Relaxed structures: AgC4N3

In AgC4N3, a fraction x of the Ag atoms was replaced by Cu. Every composition used one cell of 16 atoms with 2 of these sites, and the atoms and the lattice relaxed.

AgC4N3 (Ima2), relaxed in HSE06+D3 (VASP):
{"group": "Ima2", "cell": {"a": 7.895, "b": 10.262, "c": 6.358}, "sites": [["Ag", "4b", 0.25, 0.1304, 0.5037], ["C", "4b", 0.25, 0.5512, 0.4301], ["C", "4b", 0.25, 0.6213, 0.6181], ["C", "8c", 0.0969, 0.6532, 0.7146], ["N", "4b", 0.25, 0.0072, 0.7744], ["N", "8c", 0.0309, 0.1792, 0.2941]]}

CuAgC8N6 (Cm), relaxed in rev-vdW-DF2 (VASP):
{"group": "Cm", "cell": {"a": 11.283, "b": 7.863, "c": 6.01, "beta": 118.69}, "sites": [["Ag", "2a", 0.1176, 0.5, 0.8776], ["C", "2a", 0.1317, 0, 0.485], ["C", "2a", 0.2087, 0, 0.359], ["C", "2a", 0.3069, 0.5, 0.4949], ["C", "2a", 0.3736, 0.5, 0.7611], ["C", "4b", 0.0967, 0.154, 0.556], ["C", "4b", 0.3987, 0.3443, 0.8887], ["Cu", "2a", 0.3817, 0, 0.095], ["N", "2a", 0.2487, 0.5, 0.2731], ["N", "2a", 0.2742, 0, 0.2557], ["N", "4b", 0.0669, 0.2825, 0.6144], ["N", "4b", 0.4161, 0.2098, 0.9837]]}

CuC4N3 (Ima2), relaxed in rev-vdW-DF2 (VASP):
{"group": "Ima2", "cell": {"a": 7.776, "b": 10.087, "c": 5.691}, "sites": [["C", "4b", 0.25, 0.0442, 0.4115], ["C", "4b", 0.25, 0.119, 0.6192], ["C", "8c", 0.0932, 0.1471, 0.73], ["Cu", "4b", 0.25, 0.6305, 0.4754], ["N", "4b", 0.25, 0.5223, 0.7425], ["N", "8c", 0.0407, 0.6667, 0.3175]]}

CuC4N3 (Ima2), relaxed in r2SCAN+D3(BJ) (VASP) (doubtful: it relaxed to a cell whose proportions differ from the given one's by over 8%):
{"group": "Ima2", "cell": {"a": 7.76, "b": 9.819, "c": 5.651}, "sites": [["C", "4b", 0.25, 0.0428, 0.4123], ["C", "4b", 0.25, 0.119, 0.6208], ["C", "8c", 0.0935, 0.1484, 0.7308], ["Cu", "4b", 0.25, 0.635, 0.4739], ["N", "4b", 0.25, 0.5244, 0.7421], ["N", "8c", 0.0407, 0.6694, 0.3164]]}
